Relaxed structures: BaSrMgPd

One point defect at a time was put into BaSrMgPd: Pd-on-Sr antisite; H interstitial. The perfect cell has 28 atoms. Its lattice was held, and the atoms relaxed.

A neutral Pd-on-Sr antisite in BaSrMgPd (R3m), 28-atom cell, relaxed in r2SCAN:
{"group": "R3", "cell": {"a": 12.225, "c": 25.119}, "sites": [["Ba", "3a", 0, 0, 0.2828], ["Ba", "9b", 0.0567, 0.8103, 0.9499], ["Ba", "9b", 0.1519, 0.4248, 0.2805], ["Mg", "3a", 0, 0, 0.5219], ["Mg", "9b", 0.0442, 0.8213, 0.1829], ["Mg", "9b", 0.148, 0.4246, 0.5278], ["Pd", "3a", 0, 0, 0.1575], ["Pd", "3a", 0, 0, 0.8622], ["Pd", "9b", 0.036, 0.7987, 0.5209], ["Pd", "9b", 0.1347, 0.4195, 0.8626], ["Sr", "9b", 0.0536, 0.818, 0.7753], ["Sr", "9b", 0.1369, 0.4309, 0.1069]]}

A neutral Pd-on-Sr antisite in BaSrMgPd (R3m), 28-atom cell, relaxed in PBEsol:
{"group": "R3", "cell": {"a": 12.103, "c": 24.292}, "sites": [["Ba", "3a", 0, 0, 0.8601], ["Ba", "9b", 0.0609, 0.2424, 0.5286], ["Ba", "9b", 0.1433, 0.7232, 0.8585], ["Mg", "3a", 0, 0, 0.6204], ["Mg", "9b", 0.0569, 0.242, 0.281], ["Mg", "9b", 0.1531, 0.7109, 0.6274], ["Pd", "3a", 0, 0, 0.2809], ["Pd", "3a", 0, 0, 0.987], ["Pd", "9b", 0.0484, 0.2468, 0.9466], ["Pd", "9b", 0.1326, 0.703, 0.2886], ["Sr", "9b", 0.0382, 0.235, 0.7034], ["Sr", "9b", 0.1532, 0.7204, 0.0349]]}

A neutral H interstitial in BaSrMgPd (R3m), 28-atom cell, relaxed in r2SCAN:
{"group": "R3", "cell": {"a": 12.225, "c": 25.119}, "sites": [["Ba", "3a", 0, 0, 0.8672], ["Ba", "9b", 0.0495, 0.8122, 0.5241], ["Ba", "9b", 0.139, 0.4274, 0.8615], ["H", "3a", 0, 0, 0.98], ["Mg", "3a", 0, 0, 0.1079], ["Mg", "9b", 0.0537, 0.8154, 0.7685], ["Mg", "9b", 0.1408, 0.4241, 0.0978], ["Pd", "3a", 0, 0, 0.4308], ["Pd", "9b", 0.045, 0.8079, 0.1045], ["Pd", "9b", 0.1463, 0.4266, 0.4356], ["Sr", "3a", 0, 0, 0.684], ["Sr", "9b", 0.0512, 0.8082, 0.3503], ["Sr", "9b", 0.162, 0.4485, 0.6815]]}

A neutral H interstitial in BaSrMgPd (R3m), 28-atom cell, relaxed in PBEsol:
{"group": "R3", "cell": {"a": 12.103, "c": 24.292}, "sites": [["Ba", "3a", 0, 0, 0.5617], ["Ba", "9b", 0.0447, 0.2381, 0.2338], ["Ba", "9b", 0.1454, 0.7165, 0.5704], ["H", "3a", 0, 0, 0.446], ["Mg", "3a", 0, 0, 0.3227], ["Mg", "9b", 0.0497, 0.2416, 0.997], ["Mg", "9b", 0.1485, 0.72, 0.3266], ["Pd", "3a", 0, 0, 0.9976], ["Pd", "9b", 0.0531, 0.2403, 0.6601], ["Pd", "9b", 0.1408, 0.712, 0.99], ["Sr", "3a", 0, 0, 0.7454], ["Sr", "9b", 0.0464, 0.2204, 0.4143], ["Sr", "9b", 0.1408, 0.7169, 0.7457]]}
